ZrMoCrN3 (Imm2)

The starting structure is that of Zr2CrN3 (Immm), with half of the Zr replaced by Mo in one ordered arrangement.

How was it computed?
Structure relaxed by PBEsol in our DFT code. Also run on that structure: the hybrid HSE06 (our DFT code). Relaxed separately: the machine-learned potential PET-OMat-S and N12 (VASP).

Computing times, on virtual CPUs of a shared Intel Xeon server
Method | k-points | One run
PBEsol (our DFT code) | 12×12×12 | 2 min on 1 CPU
N12 (VASP) | 12×12×12 | not given
r2SCAN (our DFT code) | 12×12×12 | 4.3 min on 1 CPU
HSE06 (our DFT code) | 10×10×10 | 6.8 min on 8 CPUs
RPA@r2SCAN (VASP) | n/a | not given
PET-OMat-S | n/a | under 1 s on 1 CPU
PBEsol+DMFT (w2dynamics) | 12×12×12 | not given
One run is the wall time to compute the 6-atom cell from scratch, at fixed geometry with those k-points, plus any analysis of its bands, orbitals and charges, which differs between methods. The RPA's time for a cell covers about twenty starts of its program, on the primitive cell and several k-meshes, which count as one run. DMFT's k-points and times are for primitive cells, which can have fewer atoms, and one run covers its bands and all the iterations of its loop.

A machine-learned potential finds that this structure, once disturbed, distorts and gains at least 56 meV per atom. The properties listed below are for a state with no moment on Cr. HSE06 tends to make a metal's bands too wide and its moments too large, so a GGA is often nearer to measurement. N12 is a nonseparable gradient functional of the Minnesota family, fitted to molecules and solids. The density of states is a broadened average over interpolated bands, and can be 20% or more from the value at the Fermi level itself.

Where are the atoms?
Orthorhombic, Imm2 (No. 44), with a = 2.890 Å, b = 3.616 Å, c = 11.573 Å
N 2b (0, 1/2, 0.0059), 2a (0, 0, 0.1666), 2a (0, 0, 0.8251)
Cr 2a (0, 0, 0.0061)
Zr 2a (0, 0, 0.3487)
Mo 2a (0, 0, 0.6477)

What does the calculation predict?
Property | Method and value
Formation energy (eV/atom) | PBEsol gives −0.792, PET-OMat-S gives −0.705, N12 gives −0.574
Volume per atom (Å³) | PBEsol gives 10.08, PET-OMat-S gives 10.45, N12 gives 10.02
Density of states at E_F (states/eV per atom) | PBEsol gives 0.60, HSE06 gives 0.41, N12 gives 0.62

It has no band gap in PBEsol, and the states at the Fermi level are mainly Cr d and Mo d. It has none in HSE06 either. Dynamical mean-field theory (PBEsol+DMFT in w2dynamics; U = 5.7 eV and J = 0.7 eV on Cr d; U = 3.7 eV and J = 0.53 eV on Mo d; a static U of 6 eV on N p) describes the paramagnet at 600 K. Such results depend on U and J, and some true Mott insulators stay metals. The paramagnet is a Fermi liquid. It has a mass enhancement of 1.4 and no large unscreened d moment.

What is known of its stability?
At 0 K, PET-OMat-S finds it unstable, with imaginary vibration at the zone centre (down to 265i cm⁻¹). The RPA's numerical error is about 5 meV per atom in a crystal with a clear gap and 15 in one without, or at times three times that, so it doesn't resolve smaller differences. Its formation energies count from magnetic elements whose own energies can be 0.1 to 0.2 eV per atom off. In RPA@r2SCAN (VASP), at the PBEsol geometry and so with some strain energy, this crystal's formation energy from the elements is −0.635 eV/atom.